Relaxed structures: Co2B

Biaxial strain was applied to Co2B in the (001) plane. Positive strain is tensile. The atoms and the rest of the lattice relaxed, so that the only stress is the imposed one.

Co2B (I4/mcm), -1.2% biaxial strain in the (001) plane, spin-polarized, relaxed in PBEsol (VASP):
{"group": "I4/mcm", "cell": {"a": 4.843, "c": 4.232}, "sites": [["B", "4a", 0, 0, 0.25], ["Co", "8h", 0.1678, 0.3322, 0.5]]}

Co2B (I4/mcm), -1.2% biaxial strain in the (001) plane, spin-polarized, relaxed in LDA (our DFT code):
{"group": "I4/mcm", "cell": {"a": 4.804, "c": 4.177}, "sites": [["B", "4a", 0, 0, 0.25], ["Co", "8h", 0.167, 0.333, 0.5]]}

Co2B (I4/mcm), -1.2% biaxial strain in the (001) plane, spin-polarized, relaxed in r2SCAN (our DFT code) (doubtful):
{"group": "I4/mcm", "cell": {"a": 4.862, "c": 4.308}, "sites": [["B", "4a", 0, 0, 0.25], ["Co", "8h", 0.1699, 0.3301, 0.5]]}

Co2B (I4/mcm), +1.2% biaxial strain in the (001) plane, spin-polarized, relaxed in PBEsol (VASP):
{"group": "I4/mcm", "cell": {"a": 4.96, "c": 4.121}, "sites": [["B", "4a", 0, 0, 0.25], ["Co", "8h", 0.1652, 0.3348, 0.5]]}

Co2B (I4/mcm), +1.2% biaxial strain in the (001) plane, spin-polarized, relaxed in LDA (our DFT code):
{"group": "I4/mcm", "cell": {"a": 4.921, "c": 4.069}, "sites": [["B", "4a", 0, 0, 0.25], ["Co", "8h", 0.1645, 0.3355, 0.5]]}

Co2B (I4/mcm), +1.2% biaxial strain in the (001) plane, spin-polarized, relaxed in r2SCAN (our DFT code) (doubtful):
{"group": "I4/mcm", "cell": {"a": 4.98, "c": 4.207}, "sites": [["B", "4a", 0, 0, 0.25], ["Co", "8h", 0.1676, 0.3324, 0.5]]}

Co2B (I4/mcm), +2.4% biaxial strain in the (001) plane, spin-polarized, relaxed in PBEsol (VASP):
{"group": "I4/mcm", "cell": {"a": 5.019, "c": 4.068}, "sites": [["B", "4a", 0, 0, 0.25], ["Co", "8h", 0.1639, 0.3361, 0]]}

Co2B (I4/mcm), +2.4% biaxial strain in the (001) plane, spin-polarized, relaxed in LDA (our DFT code):
{"group": "I4/mcm", "cell": {"a": 4.979, "c": 4.018}, "sites": [["B", "4a", 0, 0, 0.25], ["Co", "8h", 0.1633, 0.3367, 0]]}

Co2B (I4/mcm), +2.4% biaxial strain in the (001) plane, spin-polarized, relaxed in r2SCAN (our DFT code) (doubtful):
{"group": "I4/mcm", "cell": {"a": 5.039, "c": 4.153}, "sites": [["B", "4a", 0, 0, 0.25], ["Co", "8h", 0.1661, 0.3339, 0.5]]}

Co2B (I4/mcm), +2.4% biaxial strain in the (001) plane, other dimensions held, spin-polarized, relaxed in PBEsol (VASP):
{"group": "I4/mcm", "cell": {"a": 5.019, "c": 4.174}, "sites": [["B", "4a", 0, 0, 0.25], ["Co", "8h", 0.1661, 0.3339, 0.5]]}

Co2B (I4/mcm), +2.4% biaxial strain in the (001) plane, other dimensions held, spin-polarized, relaxed in LDA (our DFT code):
{"group": "I4/mcm", "cell": {"a": 4.979, "c": 4.121}, "sites": [["B", "4a", 0, 0, 0.25], ["Co", "8h", 0.1653, 0.3347, 0.5]]}

Co2B (I4/mcm), +2.4% biaxial strain in the (001) plane, other dimensions held, spin-polarized, relaxed in r2SCAN (our DFT code) (doubtful):
{"group": "I4/mcm", "cell": {"a": 5.039, "c": 4.258}, "sites": [["B", "4a", 0, 0, 0.25], ["Co", "8h", 0.1684, 0.3316, 0.5]]}
